Relaxed structures: YScCl6

In YScCl6, every Y atom was replaced by Al, Ga or Lu. Each began in the structure of YScCl6, and the atoms and the lattice relaxed within its symmetry.

YScCl6 (R3), relaxed in PBE+D3(BJ) (GPAW):
{"group": "R3", "cell": {"a": 6.574, "c": 17.615}, "sites": [["Cl", "9b", 0.0293, 0.3509, 0.9147], ["Cl", "9b", 0.0318, 0.6831, 0.7517], ["Sc", "3a", 0, 0, 0.1666], ["Y", "3a", 0, 0, 0.8341]]}
